Relaxed structures: Sc4AsTe3

In Sc4AsTe3, one As atom in 4 was replaced by P, Ni or Sb. All runs used one cell of 32 atoms, in which the atoms and the lattice relaxed.

Sc4AsTe3 (Cmmm), relaxed in r2SCAN (our DFT code):
{"group": "Cmmm", "cell": {"a": 8.262, "b": 11.602, "c": 4.06}, "sites": [["As", "2c", 0, 0.5, 0.5], ["Sc", "4g", 0.218, 0.5, 0], ["Sc", "4j", 0, 0.2705, 0.5], ["Te", "2d", 0, 0, 0.5], ["Te", "4e", 0.25, 0.25, 0]]}

Sc4AsTe3 (Cmmm), relaxed in optPBE-vdW (VASP):
{"group": "Cmmm", "cell": {"a": 8.303, "b": 11.667, "c": 4.084}, "sites": [["As", "2c", 0, 0.5, 0.5], ["Sc", "4g", 0.2184, 0.5, 0], ["Sc", "4j", 0, 0.2702, 0.5], ["Te", "2d", 0, 0, 0.5], ["Te", "4e", 0.25, 0.25, 0]]}

Sc4AsTe3 (Cmmm), relaxed in LDA (CP2K):
{"group": "Cmmm", "cell": {"a": 8.079, "b": 11.347, "c": 3.973}, "sites": [["As", "2c", 0, 0.5, 0.5], ["Sc", "4g", 0.2192, 0.5, 0], ["Sc", "4j", 0, 0.2693, 0.5], ["Te", "2d", 0, 0, 0.5], ["Te", "4e", 0.25, 0.25, 0]]}

P substituting for As in Sc4AsTe3 (Cmmm), 1 in 4, relaxed in r2SCAN (our DFT code):
{"group": "Immm", "cell": {"a": 8.255, "b": 11.588, "c": 16.194}, "sites": [["As", "2b", 0, 0.5, 0.5], ["As", "4j", 0, 0.5, 0.2498], ["P", "2d", 0, 0.5, 0], ["Sc", "4g", 0, 0.2794, 0], ["Sc", "4h", 0, 0.2706, 0.5], ["Sc", "8l", 0, 0.2691, 0.2491], ["Sc", "8m", 0.2117, 0.5, 0.1197], ["Sc", "8m", 0.2203, 0.5, 0.3749], ["Te", "2a", 0, 0, 0], ["Te", "2c", 0, 0, 0.5], ["Te", "4i", 0, 0, 0.2515], ["Te", "16o", 0.2496, 0.2499, 0.3752]]}

P substituting for As in Sc4AsTe3 (Cmmm), 1 in 4, relaxed in PBEsol (our DFT code):
{"group": "Immm", "cell": {"a": 8.151, "b": 11.428, "c": 15.966}, "sites": [["As", "2d", 0, 0.5, 0], ["As", "4j", 0, 0.5, 0.2504], ["P", "2b", 0, 0.5, 0.5], ["Sc", "4g", 0, 0.2693, 0], ["Sc", "4h", 0, 0.2777, 0.5], ["Sc", "8l", 0, 0.2683, 0.2508], ["Sc", "8m", 0.2131, 0.5, 0.38], ["Sc", "8m", 0.221, 0.5, 0.1254], ["Te", "2a", 0, 0, 0], ["Te", "2c", 0, 0, 0.5], ["Te", "4i", 0, 0, 0.2478], ["Te", "16o", 0.2497, 0.2499, 0.1248]]}

P substituting for As in Sc4AsTe3 (Cmmm), 1 in 4, relaxed in optPBE-vdW (VASP):
{"group": "Immm", "cell": {"a": 8.297, "b": 11.65, "c": 16.284}, "sites": [["As", "2d", 0, 0.5, 0], ["As", "4j", 0, 0.5, 0.2503], ["P", "2b", 0, 0.5, 0.5], ["Sc", "4g", 0, 0.2702, 0], ["Sc", "4h", 0, 0.2792, 0.5], ["Sc", "8l", 0, 0.269, 0.2509], ["Sc", "8m", 0.2118, 0.5, 0.3804], ["Sc", "8m", 0.2206, 0.5, 0.1252], ["Te", "2a", 0, 0, 0], ["Te", "2c", 0, 0, 0.5], ["Te", "4i", 0, 0, 0.2482], ["Te", "16o", 0.2497, 0.2498, 0.1248]]}

P substituting for As in Sc4AsTe3 (Cmmm), 1 in 4, relaxed in HSE06 (our DFT code):
{"group": "Immm", "cell": {"a": 8.233, "b": 11.539, "c": 16.098}, "sites": [["As", "2d", 0, 0.5, 0], ["As", "4j", 0, 0.5, 0.2503], ["P", "2b", 0, 0.5, 0.5], ["Sc", "4g", 0, 0.2717, 0], ["Sc", "4h", 0, 0.2811, 0.5], ["Sc", "8l", 0, 0.2687, 0.2512], ["Sc", "8m", 0.2106, 0.5, 0.3815], ["Sc", "8m", 0.2197, 0.5, 0.1247], ["Te", "2a", 0, 0, 0], ["Te", "2c", 0, 0, 0.5], ["Te", "4i", 0, 0, 0.2483], ["Te", "16o", 0.2493, 0.2498, 0.1248]]}

P substituting for As in Sc4AsTe3 (Cmmm), 1 in 4, relaxed in LDA (CP2K):
{"group": "Immm", "cell": {"a": 8.075, "b": 11.33, "c": 15.842}, "sites": [["As", "2d", 0, 0.5, 0], ["As", "4j", 0, 0.5, 0.2505], ["P", "2b", 0, 0.5, 0.5], ["Sc", "4g", 0, 0.2692, 0], ["Sc", "4h", 0, 0.2772, 0.5], ["Sc", "8l", 0, 0.2683, 0.2508], ["Sc", "8m", 0.2135, 0.5, 0.3798], ["Sc", "8m", 0.2208, 0.5, 0.1254], ["Te", "2a", 0, 0, 0], ["Te", "2c", 0, 0, 0.5], ["Te", "4i", 0, 0, 0.2479], ["Te", "16o", 0.2498, 0.2499, 0.1248]]}

Ni substituting for As in Sc4AsTe3 (Cmmm), 1 in 4, relaxed in r2SCAN (our DFT code):
{"group": "Immm", "cell": {"a": 8.256, "b": 11.612, "c": 16.247}, "sites": [["As", "2d", 0, 0.5, 0], ["As", "4j", 0, 0.5, 0.2499], ["Ni", "2b", 0, 0.5, 0.5], ["Sc", "4g", 0, 0.2694, 0], ["Sc", "4h", 0, 0.2885, 0.5], ["Sc", "8l", 0, 0.2667, 0.2503], ["Sc", "8m", 0.2082, 0.5, 0.3873], ["Sc", "8m", 0.2236, 0.5, 0.125], ["Te", "2a", 0, 0, 0], ["Te", "2c", 0, 0, 0.5], ["Te", "4i", 0, 0, 0.2469], ["Te", "16o", 0.2491, 0.2514, 0.1252]]}

Ni substituting for As in Sc4AsTe3 (Cmmm), 1 in 4, relaxed in PBEsol (our DFT code):
{"group": "Immm", "cell": {"a": 8.144, "b": 11.445, "c": 16.009}, "sites": [["As", "2d", 0, 0.5, 0], ["As", "4j", 0, 0.5, 0.2504], ["Ni", "2b", 0, 0.5, 0.5], ["Sc", "4g", 0, 0.2675, 0], ["Sc", "4h", 0, 0.2838, 0.5], ["Sc", "8l", 0, 0.2667, 0.2502], ["Sc", "8m", 0.211, 0.5, 0.3853], ["Sc", "8m", 0.2237, 0.5, 0.1255], ["Te", "2a", 0, 0, 0], ["Te", "2c", 0, 0, 0.5], ["Te", "4i", 0, 0, 0.2454], ["Te", "16o", 0.2495, 0.2511, 0.1251]]}

Ni substituting for As in Sc4AsTe3 (Cmmm), 1 in 4, relaxed in optPBE-vdW (VASP):
{"group": "Immm", "cell": {"a": 8.298, "b": 11.672, "c": 16.33}, "sites": [["As", "2b", 0, 0.5, 0.5], ["As", "4j", 0, 0.5, 0.2498], ["Ni", "2d", 0, 0.5, 0], ["Sc", "4g", 0, 0.2869, 0], ["Sc", "4h", 0, 0.2686, 0.5], ["Sc", "8l", 0, 0.267, 0.2498], ["Sc", "8m", 0.209, 0.5, 0.1135], ["Sc", "8m", 0.2236, 0.5, 0.3748], ["Te", "2a", 0, 0, 0], ["Te", "2c", 0, 0, 0.5], ["Te", "4i", 0, 0, 0.2536], ["Te", "16o", 0.2493, 0.2512, 0.3748]]}

Ni substituting for As in Sc4AsTe3 (Cmmm), 1 in 4, relaxed in HSE06 (our DFT code):
{"group": "Immm", "cell": {"a": 8.231, "b": 11.575, "c": 16.183}, "sites": [["As", "2b", 0, 0.5, 0.5], ["As", "4j", 0, 0.5, 0.2502], ["Ni", "2d", 0, 0.5, 0], ["Sc", "4g", 0, 0.2896, 0], ["Sc", "4h", 0, 0.2704, 0.5], ["Sc", "8l", 0, 0.2663, 0.2497], ["Sc", "8m", 0.2077, 0.5, 0.1121], ["Sc", "8m", 0.2228, 0.5, 0.3756], ["Te", "2a", 0, 0, 0], ["Te", "2c", 0, 0, 0.5], ["Te", "4i", 0, 0, 0.2535], ["Te", "16o", 0.2489, 0.2517, 0.3746]]}

Ni substituting for As in Sc4AsTe3 (Cmmm), 1 in 4, relaxed in LDA (CP2K):
{"group": "Immm", "cell": {"a": 8.068, "b": 11.345, "c": 15.876}, "sites": [["As", "2d", 0, 0.5, 0], ["As", "4j", 0, 0.5, 0.2506], ["Ni", "2b", 0, 0.5, 0.5], ["Sc", "4g", 0, 0.2673, 0], ["Sc", "4h", 0, 0.2849, 0.5], ["Sc", "8l", 0, 0.2668, 0.2504], ["Sc", "8m", 0.2103, 0.5, 0.3856], ["Sc", "8m", 0.2237, 0.5, 0.1255], ["Te", "2a", 0, 0, 0], ["Te", "2c", 0, 0, 0.5], ["Te", "4i", 0, 0, 0.2452], ["Te", "16o", 0.2495, 0.2511, 0.1251]]}

Sb substituting for As in Sc4AsTe3 (Cmmm), 1 in 4, relaxed in r2SCAN (our DFT code):
{"group": "Immm", "cell": {"a": 8.279, "b": 11.654, "c": 16.355}, "sites": [["As", "2d", 0, 0.5, 0], ["As", "4j", 0, 0.5, 0.2498], ["Sb", "2b", 0, 0.5, 0.5], ["Sc", "4g", 0, 0.2708, 0], ["Sc", "4h", 0, 0.2536, 0.5], ["Sc", "8l", 0, 0.2726, 0.2483], ["Sc", "8m", 0.214, 0.5, 0.1248], ["Sc", "8m", 0.2304, 0.5, 0.3664], ["Te", "2a", 0, 0, 0], ["Te", "2c", 0, 0, 0.5], ["Te", "4i", 0, 0, 0.2549], ["Te", "16o", 0.2495, 0.25, 0.3747]]}

Sb substituting for As in Sc4AsTe3 (Cmmm), 1 in 4, relaxed in PBEsol (our DFT code):
{"group": "Immm", "cell": {"a": 8.168, "b": 11.491, "c": 16.131}, "sites": [["As", "2b", 0, 0.5, 0.5], ["As", "4j", 0, 0.5, 0.2504], ["Sb", "2d", 0, 0.5, 0], ["Sc", "4g", 0, 0.2533, 0], ["Sc", "4h", 0, 0.2698, 0.5], ["Sc", "8l", 0, 0.2707, 0.2518], ["Sc", "8m", 0.2156, 0.5, 0.3757], ["Sc", "8m", 0.2319, 0.5, 0.1337], ["Te", "2a", 0, 0, 0], ["Te", "2c", 0, 0, 0.5], ["Te", "4i", 0, 0, 0.244], ["Te", "16o", 0.2494, 0.25, 0.1253]]}

Sb substituting for As in Sc4AsTe3 (Cmmm), 1 in 4, relaxed in optPBE-vdW (VASP):
{"group": "Immm", "cell": {"a": 8.322, "b": 11.717, "c": 16.447}, "sites": [["As", "2d", 0, 0.5, 0], ["As", "4j", 0, 0.5, 0.2498], ["Sb", "2b", 0, 0.5, 0.5], ["Sc", "4g", 0, 0.2705, 0], ["Sc", "4h", 0, 0.2537, 0.5], ["Sc", "8l", 0, 0.272, 0.2483], ["Sc", "8m", 0.2145, 0.5, 0.1247], ["Sc", "8m", 0.2309, 0.5, 0.3665], ["Te", "2a", 0, 0, 0], ["Te", "2c", 0, 0, 0.5], ["Te", "4i", 0, 0, 0.2552], ["Te", "16o", 0.2496, 0.25, 0.3747]]}

Sb substituting for As in Sc4AsTe3 (Cmmm), 1 in 4, relaxed in HSE06 (our DFT code):
{"group": "Immm", "cell": {"a": 8.254, "b": 11.605, "c": 16.26}, "sites": [["As", "2d", 0, 0.5, 0], ["As", "4j", 0, 0.5, 0.25], ["Sb", "2b", 0, 0.5, 0.5], ["Sc", "4g", 0, 0.2712, 0], ["Sc", "4h", 0, 0.2529, 0.5], ["Sc", "8l", 0, 0.274, 0.2477], ["Sc", "8m", 0.2126, 0.5, 0.1252], ["Sc", "8m", 0.2301, 0.5, 0.3656], ["Te", "2a", 0, 0, 0], ["Te", "2c", 0, 0, 0.5], ["Te", "4i", 0, 0, 0.2555], ["Te", "16o", 0.2491, 0.2501, 0.3747]]}

Sb substituting for As in Sc4AsTe3 (Cmmm), 1 in 4, relaxed in LDA (CP2K):
{"group": "Immm", "cell": {"a": 8.093, "b": 11.391, "c": 15.997}, "sites": [["As", "2d", 0, 0.5, 0], ["As", "4j", 0, 0.5, 0.2494], ["Sb", "2b", 0, 0.5, 0.5], ["Sc", "4g", 0, 0.2696, 0], ["Sc", "4h", 0, 0.2537, 0.5], ["Sc", "8l", 0, 0.2705, 0.2485], ["Sc", "8m", 0.2161, 0.5, 0.1243], ["Sc", "8m", 0.2313, 0.5, 0.3665], ["Te", "2a", 0, 0, 0], ["Te", "2c", 0, 0, 0.5], ["Te", "4i", 0, 0, 0.2557], ["Te", "16o", 0.2496, 0.2501, 0.3747]]}
